Relaxed structures: Sn2CGe

In Sn2CGe, one Ge atom in 8 was replaced by P or Sb. All runs used one cell of 32 atoms, in which the atoms and the lattice relaxed.

P substituting for Ge in Sn2CGe (P-4m2), 1 in 8, relaxed in PBE:
{"group": "I-42m", "cell": {"a": 11.219, "c": 11.439}, "sites": [["C", "16j", 0.0011, 0.2483, 0.2488], ["Ge", "2b", 0, 0, 0.5], ["Ge", "4c", 0, 0.5, 0], ["Ge", "8i", 0.2493, 0.2493, 0.001], ["P", "2a", 0, 0, 0], ["Sn", "8i", 0.1246, 0.1246, 0.8545], ["Sn", "8i", 0.1255, 0.1255, 0.3538], ["Sn", "16j", 0.1246, 0.3745, 0.647]]}

Sb substituting for Ge in Sn2CGe (P-4m2), 1 in 8, relaxed in PBE:
{"group": "I-42m", "cell": {"a": 11.295, "c": 11.55}, "sites": [["C", "16j", 0.0001, 0.2514, 0.253], ["Ge", "2b", 0, 0, 0.5], ["Ge", "4c", 0, 0.5, 0], ["Ge", "8i", 0.2498, 0.2498, 0.001], ["Sb", "2a", 0, 0, 0], ["Sn", "8i", 0.1253, 0.1253, 0.3554], ["Sn", "8i", 0.1326, 0.1326, 0.8434], ["Sn", "16j", 0.123, 0.3743, 0.1455]]}
